Relaxed structures: PdTe2

A uniaxial stress strained PdTe2 along [11-20]. Positive strain is tensile. The atoms and the rest of the lattice relaxed, so that the only stress is the imposed one.

PdTe2 (P-3m1), relaxed in WC (SIESTA):
{"group": "P-3m1", "cell": {"a": 4.065, "c": 5.14}, "sites": [["Pd", "1a", 0, 0, 0], ["Te", "2d", "1/3", "2/3", 0.2706]]}

PdTe2 (P-3m1), -1.5% uniaxial strain along [11-20], relaxed in PBEsol (our DFT code):
{"group": "C2/m", "cell": {"a": 7.033, "b": 3.979, "c": 5.106, "beta": 90.4}, "sites": [["Pd", "2a", 0, 0, 0], ["Te", "4i", 0.1682, 0.5, 0.7323]]}

PdTe2 (P-3m1), -1.5% uniaxial strain along [11-20], relaxed in PBE (VASP):
{"group": "C2/m", "cell": {"a": 7.137, "b": 4.037, "c": 5.243, "beta": 90.16}, "sites": [["Pd", "2a", 0, 0, 0], ["Te", "4i", 0.1696, 0.5, 0.7368]]}

PdTe2 (P-3m1), -1.5% uniaxial strain along [11-20], relaxed in r2SCAN (our DFT code):
{"group": "C2/m", "cell": {"a": 7.083, "b": 4.008, "c": 5.286, "beta": 90.15}, "sites": [["Pd", "2a", 0, 0, 0], ["Te", "4i", 0.1695, 0.5, 0.7389]]}

PdTe2 (P-3m1), -1.5% uniaxial strain along [11-20], relaxed in WC (SIESTA):
{"group": "C2/m", "cell": {"a": 7.079, "b": 4.005, "c": 5.171, "beta": 90.56}, "sites": [["Pd", "2a", 0, 0, 0], ["Te", "4i", 0.1674, 0.5, 0.7289]]}

PdTe2 (P-3m1), -3% uniaxial strain along [11-20], relaxed in PBEsol (our DFT code):
{"group": "C2/m", "cell": {"a": 7.071, "b": 3.919, "c": 5.137, "beta": 90.65}, "sites": [["Pd", "2a", 0, 0, 0], ["Te", "4i", 0.171, 0.5, 0.7315]]}

PdTe2 (P-3m1), -3% uniaxial strain along [11-20], relaxed in PBE (VASP):
{"group": "C2/m", "cell": {"a": 7.182, "b": 3.976, "c": 5.274, "beta": 90.08}, "sites": [["Pd", "2a", 0, 0, 0], ["Te", "4i", 0.1742, 0.5, 0.7361]]}

PdTe2 (P-3m1), -3% uniaxial strain along [11-20], relaxed in r2SCAN (our DFT code):
{"group": "C2/m", "cell": {"a": 7.122, "b": 3.947, "c": 5.316, "beta": 90.1}, "sites": [["Pd", "2a", 0, 0, 0], ["Te", "4i", 0.1735, 0.5, 0.7381]]}

PdTe2 (P-3m1), -3% uniaxial strain along [11-20], relaxed in WC (SIESTA):
{"group": "C2/m", "cell": {"a": 7.116, "b": 3.944, "c": 5.2, "beta": 90.97}, "sites": [["Pd", "2a", 0, 0, 0], ["Te", "4i", 0.1692, 0.5, 0.7277]]}

PdTe2 (P-3m1), -4.5% uniaxial strain along [11-20], relaxed in PBEsol (our DFT code):
{"group": "C2/m", "cell": {"a": 7.117, "b": 3.858, "c": 5.169, "beta": 90.97}, "sites": [["Pd", "2a", 0, 0, 0], ["Te", "4i", 0.1737, 0.5, 0.7307]]}

PdTe2 (P-3m1), -4.5% uniaxial strain along [11-20], relaxed in PBE (VASP):
{"group": "C2/m", "cell": {"a": 7.23, "b": 3.914, "c": 5.301, "beta": 90.11}, "sites": [["Pd", "2a", 0, 0, 0], ["Te", "4i", 0.1781, 0.5, 0.7351]]}

PdTe2 (P-3m1), -4.5% uniaxial strain along [11-20], relaxed in r2SCAN (our DFT code):
{"group": "C2/m", "cell": {"a": 7.166, "b": 3.886, "c": 5.345, "beta": 90.11}, "sites": [["Pd", "2a", 0, 0, 0], ["Te", "4i", 0.1772, 0.5, 0.7372]]}

PdTe2 (P-3m1), -4.5% uniaxial strain along [11-20], relaxed in WC (SIESTA):
{"group": "C2/m", "cell": {"a": 7.158, "b": 3.883, "c": 5.238, "beta": 91.35}, "sites": [["Pd", "2a", 0, 0, 0], ["Te", "4i", 0.1717, 0.5, 0.7272]]}

PdTe2 (P-3m1), -4.5% uniaxial strain along [11-20], other dimensions held, relaxed in PBEsol (our DFT code):
{"group": "C2/m", "cell": {"a": 6.997, "b": 3.858, "c": 5.075, "beta": 90.0}, "sites": [["Pd", "2a", 0, 0, 0], ["Te", "4i", 0.1739, 0.5, 0.7259]]}

PdTe2 (P-3m1), -4.5% uniaxial strain along [11-20], other dimensions held, relaxed in PBE (VASP):
{"group": "C2/m", "cell": {"a": 7.099, "b": 3.914, "c": 5.214, "beta": 90.0}, "sites": [["Pd", "2a", 0, 0, 0], ["Te", "4i", 0.1753, 0.5, 0.7296]]}

PdTe2 (P-3m1), -4.5% uniaxial strain along [11-20], other dimensions held, relaxed in r2SCAN (our DFT code):
{"group": "C2/m", "cell": {"a": 7.047, "b": 3.886, "c": 5.254, "beta": 90.0}, "sites": [["Pd", "2a", 0, 0, 0], ["Te", "4i", 0.1751, 0.5, 0.7312]]}

PdTe2 (P-3m1), -4.5% uniaxial strain along [11-20], other dimensions held, relaxed in WC (SIESTA):
{"group": "C2/m", "cell": {"a": 7.042, "b": 3.883, "c": 5.138, "beta": 90.0}, "sites": [["Pd", "2a", 0, 0, 0], ["Te", "4i", 0.1735, 0.5, 0.7233]]}
